Computed properties of InTlNSb (P3m1)

This crystal was modelled from InGaNAs (P3m1; itself made from InN by substitution) by replacing As by Sb, then replacing Ga by Tl.

We optimised the atoms and lattice with plane-wave PBEsol in our DFT code, keeping the symmetry. For comparison we relaxed it with the machine-learned potential PET-OMat-S.

Computing times, on virtual CPUs of a shared Intel Xeon (Granite Rapids) server
Method | k-points | One run
PBEsol (our DFT code) | 12×12×6 | 89 s on 1 CPU
r2SCAN+rVV10 (VASP) | 12×12×6 | not given
PET-OMat-S | n/a | under 1 s on 1 CPU
One run is the wall time to compute the 4-atom cell from scratch, at fixed geometry with those k-points, plus any analysis of its bands, orbitals and charges, which differs between methods.

An atom moved by 0.8 Å as the cell relaxed, so its bonds may not be those that it was built with. The cell's proportions changed by 53% as it relaxed. A machine-learned potential finds that this structure, once disturbed, distorts and gains at least 42 meV per atom. The density of states is a broadened average over interpolated bands, and can be 20% or more from the value at the Fermi level itself. The Fermi velocity is from interpolated bands, which at times puts it 10 to 20% too low.

Property | PBEsol | PET-OMat-S
Formation energy (eV/atom) | 0.243 | 0.239
Volume per atom (Å³) | 23.08 | 24.34
Bulk modulus (GPa) | n/a | 40
Density of states at E_F (states/eV per atom) | 0.43 | n/a
Highest phonon at Γ (cm⁻¹) | 492 | 472
Mean Fermi velocity (10⁵ m/s) | 6.0 | n/a

It has no band gap in PBEsol, and the states at the Fermi level are mainly Sb p and N p.

At 0 K, PBEsol finds no imaginary vibration at the zone centre, though local-orbital PBE+D3(BJ) in the program CP2K finds almost no stiffness against one strain. In PBEsol it is unstable against its elements.

The crystal is trigonal (P3m1). Its primitive cell in JSON:
{"lattice_angstrom": [[3.4354, 0.0, 0.0], [-1.7177, 2.9751, 0.0], [0.0, 0.0, 9.0321]], "species": ["N", "Tl", "Sb", "In"], "fractional": [[0.6667, 0.3333, 0.384], [0.6667, 0.3333, 0.1208], [0.0, 0.0, 0.7893], [0.0, 0.0, 0.4659]]}